Relaxed structures: Si2CGe

Films of Si2CGe were cut with (100) or (110) faces. Each has the bulk's composition, and bare surfaces. Indices refer to the conventional cell of the ordered crystal (Pmn21). The in-plane lattice was held at the bulk's, and all atoms relaxed.

The (110) surface of Si2CGe (Pmn21), 9.2 Å film, relaxed in PBEsol (GPAW):
24
Lattice="4.8748 0 0 0 7.9289 0 0 0 21.4876" pbc="T T F"
Ge 2.074 6.405 6.87
Si 3.992 2.616 7.244
Si 4.544 7.172 7.189
C 4.748 1.025 7.431
Si 1.123 4.183 7.596
C 2.375 2.923 8.27
Si 1.049 1.578 8.778
Ge 4.641 5.496 9.087
Ge 2.396 7.487 9.251
Si 3.373 3.585 9.781
C 4.778 2.317 10.227
Si 1.468 5.819 10.736
Si 3.906 0.677 10.751
C 2.341 4.18 11.26
Si 0.936 2.911 11.706
Ge 4.834 6.938 12.236
Ge 2.203 1.001 12.4
Si 3.486 4.919 12.709
C 4.812 3.573 13.217
Si 3.56 2.313 13.892
C 2.31 5.471 14.056
Si 1.554 3.88 14.243
Si 2.107 7.253 14.299
Ge 4.512 0.092 14.617
